Computed properties of Ti3NbCN3 (P4mm)

This crystal was derived from Ti3HfCN3 (P4mm; itself made from TiN by substitution) by replacing Hf by Nb.

r2SCAN: meta-GGA DFT (our DFT code), gave the structure
PBEsol: plane-wave DFT (our DFT code), relaxed for itself
SevenNet-l3i5: machine-learned potential, relaxed for itself

Computing times, on virtual CPUs of a shared Intel Xeon (Granite Rapids) server
Method | k-points | One run
r2SCAN (our DFT code) | 12×12×4 | 1.7 min on 1 CPU
r2SCAN (VASP) | 12×12×4 | not given
PBEsol (our DFT code) | 12×12×4 | 62 s on 1 CPU
r2SCAN+SOC (our DFT code) | 12×12×4 | 7.8 min on 1 CPU
SevenNet-l3i5 | n/a | under 1 s on 1 CPU
One run is the wall time to compute the 8-atom cell from scratch, at fixed geometry with those k-points, plus any analysis of its bands, orbitals and charges, which differs between methods.

The density of states is a broadened average over interpolated bands, and can be 20% or more from the value at the Fermi level itself. The formation energy's elemental references include diamond-cubic C.

The crystal is tetragonal (P4mm). Its primitive cell in POSCAR format:
Ti3NbCN3
1.0
3.0492 0 0
0 3.0492 0
0 0 8.5891
C N Ti Nb
1 3 3 1
Direct
0 0 0.7458
0.5 0.5 0.4982
0 0 0.2561
0.5 0.5 0.0011
0.5 0.5 0.7445
0 0 0.5021
0.5 0.5 0.2564
0 0 0.9958

Property | r2SCAN | PBEsol | SevenNet-l3i5
Formation energy (eV/atom) | −1.554 | −1.524 | −1.383
Volume per atom (Å³) | 9.98 | 9.77 | 10.14
Bulk modulus (GPa) | n/a | 301 | 294
Density of states at E_F (states/eV per atom) | 0.39 | 0.38 | n/a
Shear modulus (GPa) | n/a | 197 | 148
Debye temperature from elasticity (K) | n/a | 871 | 764
Highest phonon at Γ (cm⁻¹) | n/a | 674 | 681

It has no band gap in r2SCAN, and the states at the Fermi level are mainly Ti d and Nb d. The tight-binding model GFN1-xTB disagrees on the volume per atom, giving 8.76 Å³.

At 0 K, SevenNet-l3i5 finds no imaginary vibration in a supercell of 32 atoms.